Relaxed structures: Zr3Ta3Pb4

In Zr3Ta3Pb4, every Pb atom was replaced by Ga, In, Sn or Sb. Each began in the structure of Zr3Ta3Pb4, and the atoms and the lattice relaxed within its symmetry.

Zr3Ta3Sn4 (Amm2), held on the lattice of Zr3Ta3Pb4, relaxed in PBE (GPAW):
{"group": "Amm2", "cell": {"a": 3.682, "b": 10.955, "c": 11.107}, "sites": [["Sn", "2a", 0, 0, 0.3642], ["Sn", "2a", 0, 0, 0.641], ["Sn", "4d", 0, 0.1428, 0.9964], ["Ta", "2b", 0.5, 0, 0.84], ["Ta", "4e", 0.5, 0.1543, 0.5028], ["Zr", "2b", 0.5, 0, 0.1581], ["Zr", "4d", 0, 0.248, 0.7491]]}
